Ti6O2N (P42/mnm)

Ti6O2N was modelled from Ti6C2N (P42/mnm) by replacing C by O.

How was it computed?
We optimised the atoms and lattice with plane-wave r2SCAN, keeping the symmetry. For comparison we relaxed it with the hybrid HSE06, PBEsol and the machine-learned potential MACE-MPA-0.

Computing times, on virtual CPUs of a shared AMD EPYC server
Method | k-points | One run
r2SCAN | 7×7×4 | 81 s on 1 CPU
PBEsol | 7×7×4 | 46 s on 1 CPU
r2SCAN (second run) | 7×7×4 | 47 s on 1 CPU
HSE06 | 7×7×4 | 79 s on 8 CPUs
HSE12s | 7×7×4 | 83 s on 8 CPUs
MACE-MPA-0 | n/a | under 1 s on 1 CPU
PBEsol+DMFT (w2dynamics) | 8×8×4 | not given
One run is the wall time to compute the 18-atom cell from scratch, at fixed geometry with those k-points, plus any analysis of its bands, orbitals and charges, which differs between methods. DMFT's k-points and times are for primitive cells, which can have fewer atoms, and one run covers its bands and all the iterations of its loop.

HSE06 tends to make a metal's bands too wide and its moments too large, so a GGA is often nearer to measurement. The density of states is a broadened average over interpolated bands, and can be 20% or more from the value at the Fermi level itself.

Where are the atoms?
Tetragonal, P42/mnm (No. 136), with a = 4.942 Å, c = 9.011 Å
O 4e (0, 0, 0.334)
N 2a (0, 0, 0)
Ti 4f (0.289, 0.289, 0), 8j (0.294, 0.294, 0.335)

What is known of its stability?
At 0 K, r2SCAN finds it unstable against strain.

What does the calculation predict?
Method | Formation energy (eV/atom) | Volume per atom (Å³) | Density of states within 0.4 eV of E_F (states/eV per atom)
r2SCAN | −1.788 | 12.23 | 0.57
HSE06 | −1.706 | 12.03 | 0.41
PBEsol | −1.773 | 11.97 | 0.59
MACE-MPA-0 | −1.707 | 12.34 | n/a

It has no band gap in r2SCAN, and the states at the Fermi level are mainly Ti d. It has none in HSE06 or HSE12s either. Dynamical mean-field theory (PBEsol+DMFT in w2dynamics; U = 4.6 eV and J = 0.57 eV on Ti d; a static U of 6 eV on N p and 8 eV on O p) describes the paramagnet at 600 K. Such results depend on U and J, and some true Mott insulators stay metals. The paramagnet is a Fermi liquid. It has a mass enhancement of 1.2 and no large unscreened d moment.